Relaxed structures: Hf2Zr2TiSe10

Sheets with different numbers of layers were taken from layered Hf2Zr2TiSe10, stacked as in the bulk. Each sheet stands free in vacuum, and its atoms and in-plane lattice relaxed.

Hf2Zr2TiSe10 (Cm), relaxed in rVV10 (our DFT code):
{"group": "Cm", "cell": {"a": 23.103, "b": 3.77, "c": 8.982, "beta": 104.41}, "sites": [["Hf", "2a", 0.1005, 0.5, 0.7984], ["Hf", "2a", 0.3984, 0, 0.2055], ["Se", "2a", 0.0148, 0, 0.711], ["Se", "2a", 0.0863, 0.5, 0.0886], ["Se", "2a", 0.1147, 0.5, 0.5085], ["Se", "2a", 0.1857, 0, 0.8862], ["Se", "2a", 0.2199, 0, 0.3098], ["Se", "2a", 0.2875, 0.5, 0.6799], ["Se", "2a", 0.3134, 0.5, 0.1198], ["Se", "2a", 0.3805, 0, 0.4884], ["Se", "2a", 0.4132, 0, 0.915], ["Se", "2a", 0.484, 0.5, 0.2929], ["Ti", "2a", 0.3001, 0.5, 0.4003], ["Zr", "2a", 0.2013, 0, 0.5935], ["Zr", "2a", 0.4996, 0.5, 0.0023]]}

Hf2Zr2TiSe10 (Cm), relaxed in r2SCAN+D3(BJ) (our DFT code):
{"group": "Cm", "cell": {"a": 22.924, "b": 3.729, "c": 8.932, "beta": 103.83}, "sites": [["Hf", "2a", 0.1005, 0.5, 0.7985], ["Hf", "2a", 0.3985, 0, 0.2055], ["Se", "2a", 0.016, 0, 0.714], ["Se", "2a", 0.0854, 0.5, 0.0855], ["Se", "2a", 0.1156, 0.5, 0.5115], ["Se", "2a", 0.1847, 0, 0.8834], ["Se", "2a", 0.221, 0, 0.3125], ["Se", "2a", 0.2866, 0.5, 0.6765], ["Se", "2a", 0.3145, 0.5, 0.1228], ["Se", "2a", 0.3794, 0, 0.4854], ["Se", "2a", 0.414, 0, 0.9182], ["Se", "2a", 0.4829, 0.5, 0.2903], ["Ti", "2a", 0.3001, 0.5, 0.3997], ["Zr", "2a", 0.2013, 0, 0.5939], ["Zr", "2a", 0.4996, 0.5, 0.0023]]}

A sheet of Hf2Zr2TiSe10 (Cm), 1 layer, relaxed in HSE06+D3 (VASP):
15
Lattice="16.2014 -0.0019 0 -0.4281 3.7015 0 0 0 16.2263" pbc="T T F"
Se 10.644 1.231 6.516
Se 4.342 0.502 6.601
Se 0.918 1.982 6.558
Se 7.123 2.699 6.6
Se 13.633 3.452 6.553
Zr 0.023 0.003 8.126
Ti 6.389 0.739 8.114
Hf 12.769 1.477 8.111
Hf 3.046 2.228 8.15
Zr 9.316 2.953 8.079
Se 8.423 0.974 9.64
Se 5.219 2.479 9.622
Se 2.187 0.253 9.71
Se 14.902 1.723 9.691
Se 11.48 3.203 9.669

A sheet of Hf2Zr2TiSe10 (Cm), 1 layer, relaxed in rVV10 (our DFT code):
15
Lattice="16.4159 -0.0002 0 -0.4333 3.7471 0 0 0 16.2263" pbc="T T F"
Se 10.786 1.247 6.486
Se 0.927 2.006 6.528
Se 13.816 3.496 6.523
Se 4.397 0.508 6.569
Se 7.223 2.734 6.57
Zr 0.023 0.003 8.124
Ti 6.478 0.749 8.118
Hf 12.939 1.496 8.115
Hf 3.089 2.256 8.149
Zr 9.435 2.99 8.073
Se 2.21 0.256 9.74
Se 8.543 0.988 9.67
Se 15.101 1.746 9.72
Se 5.283 2.51 9.654
Se 11.627 3.243 9.7

A sheet of Hf2Zr2TiSe10 (Cm), 1 layer, relaxed in r2SCAN+D3(BJ) (our DFT code):
15
Lattice="16.2717 0.0004 0 -0.4294 3.7129 0 0 0 16.2263" pbc="T T F"
Se 10.691 1.236 6.52
Se 4.36 0.504 6.596
Se 0.922 1.988 6.554
Se 7.161 2.709 6.6
Se 13.692 3.465 6.552
Zr 0.023 0.003 8.122
Ti 6.417 0.742 8.115
Hf 12.824 1.483 8.114
Hf 3.06 2.235 8.145
Zr 9.354 2.963 8.083
Se 8.462 0.979 9.645
Se 5.235 2.487 9.623
Se 2.196 0.254 9.707
Se 14.968 1.731 9.69
Se 11.531 3.215 9.673

A sheet of Hf2Zr2TiSe10 (Cm), 2 layers, relaxed in HSE06+D3 (VASP):
30
Lattice="16.183 -0.002 0 -0.4276 3.6975 0 0 0 22.3917" pbc="T T F"
Se 4.348 0.503 6.539
Se 10.619 1.228 6.451
Se 0.923 1.98 6.473
Se 13.613 3.448 6.466
Se 7.111 2.696 6.555
Zr 0.024 0.003 8.038
Hf 12.755 1.475 8.028
Zr 9.306 2.95 8.026
Ti 6.384 0.738 8.074
Hf 3.044 2.225 8.077
Se 2.175 0.251 9.629
Se 8.419 0.974 9.591
Se 14.886 1.721 9.603
Se 5.201 2.475 9.57
Se 11.479 3.201 9.593
Se 4.262 0.493 12.805
Se 10.729 1.241 12.818
Se 0.857 1.973 12.761
Se 7.303 2.718 12.801
Se 13.523 3.437 12.817
Ti 12.78 1.478 14.319
Zr 15.704 3.69 14.314
Zr 6.422 0.743 14.376
Hf 2.971 2.217 14.363
Hf 9.442 2.965 14.371
Se 11.616 3.217 15.834
Se 2.104 0.243 15.917
Se 8.596 0.994 15.942
Se 14.801 1.712 15.866
Se 5.102 2.464 15.944

A sheet of Hf2Zr2TiSe10 (Cm), 2 layers, relaxed in rVV10 (our DFT code):
30
Lattice="16.4108 -0.0002 0 -0.4332 3.7458 0 0 0 22.3917" pbc="T T F"
Se 10.77 1.245 6.478
Se 0.934 2.006 6.501
Se 13.811 3.495 6.493
Se 4.416 0.511 6.569
Se 7.216 2.732 6.593
Zr 0.027 0.003 8.097
Hf 12.938 1.496 8.085
Hf 3.091 2.255 8.128
Zr 9.434 2.989 8.077
Ti 6.485 0.75 8.159
Se 2.201 0.255 9.716
Se 8.555 0.989 9.689
Se 15.097 1.746 9.695
Se 5.267 2.507 9.674
Se 11.639 3.244 9.682
Se 4.324 0.5 12.713
Se 10.87 1.257 12.717
Se 0.867 1.998 12.675
Se 7.399 2.754 12.71
Se 13.725 3.485 12.716
Ti 12.957 1.498 14.244
Zr 6.508 0.753 14.317
Hf 3.01 2.246 14.307
Hf 9.576 3.005 14.314
Zr 15.918 3.739 14.258
Se 15.009 1.736 15.836
Se 11.776 3.26 15.798
Se 2.129 0.246 15.89
Se 8.711 1.007 15.912
Se 5.173 2.496 15.915

A sheet of Hf2Zr2TiSe10 (Cm), 2 layers, relaxed in r2SCAN+D3(BJ) (our DFT code):
30
Lattice="16.2536 0.0004 0 -0.4289 3.7088 0 0 0 22.3917" pbc="T T F"
Se 10.668 1.234 6.513
Se 0.928 1.987 6.533
Se 13.677 3.461 6.525
Se 4.37 0.505 6.598
Se 7.148 2.706 6.62
Zr 0.025 0.003 8.1
Ti 6.416 0.742 8.148
Hf 12.812 1.482 8.087
Hf 3.059 2.233 8.132
Zr 9.346 2.96 8.087
Se 5.218 2.483 9.64
Se 2.185 0.253 9.687
Se 8.465 0.979 9.659
Se 14.951 1.729 9.667
Se 11.532 3.213 9.655
Se 4.281 0.495 12.742
Se 10.768 1.245 12.748
Se 0.861 1.979 12.703
Se 7.332 2.727 12.738
Se 13.589 3.451 12.748
Ti 12.832 1.484 14.248
Zr 6.447 0.746 14.314
Hf 2.982 2.224 14.304
Hf 9.483 2.976 14.308
Zr 15.769 3.703 14.256
Se 14.864 1.719 15.807
Se 11.661 3.228 15.77
Se 2.111 0.244 15.859
Se 8.632 0.998 15.88
Se 5.123 2.472 15.884
